Computed properties of Zr2SiPb (Pmn21)

Zr2SiPb was modelled from Zr2SiGe (Pmn21; itself made from LaSi by substitution) by replacing Ge by Pb.

Method
GPAW relaxed the cell in PBEsol, with GPAW's PBE PAW data sets, plane waves to 550 eV, Gaussian smearing of 0.1 eV. A copy was also relaxed with the machine-learned potential PET-MAD-S 1.6 and PBE+rVV10L (VASP).

Computing times, on virtual CPUs of a shared server
Method | k-points | One run
PBEsol (GPAW) | 10×6×7 | 3.3 min on 6 CPUs
PBE+rVV10L (VASP) | 10×6×7 | not given
TPSS (VASP) | 10×6×7 | not given
PET-MAD-S 1.6 | n/a | under 1 s on 1 CPU
One run is the wall time to compute the 8-atom cell from scratch, at fixed geometry with those k-points, plus any analysis of its bands, orbitals and charges, which differs between methods.

Structure
data_Zr2SiPb
_symmetry_space_group_name_H-M 'Pmn21'
_symmetry_Int_Tables_number 31
_cell_length_a 3.943
_cell_length_b 7.401
_cell_length_c 5.652
_cell_angle_alpha 90
_cell_angle_beta 90
_cell_angle_gamma 90
loop_
_atom_site_label
_atom_site_fract_x
_atom_site_fract_y
_atom_site_fract_z
Si1 0 0.1861 0.8303
Pb1 0 0.6944 0.6516
Zr1 0 0.0603 0.3772
Zr2 0 0.6023 0.141

Stability
At 0 K, PET-MAD-S 1.6 finds almost no stiffness against one strain.

Properties
Formation energy (eV/atom): PBEsol gives −0.496, PET-MAD-S 1.6 gives −0.479, PBE+rVV10L gives −0.408
Volume per atom (Å³): PBEsol gives 20.62, PET-MAD-S 1.6 gives 21.29, PBE+rVV10L gives 21.34

It has no band gap in PBEsol.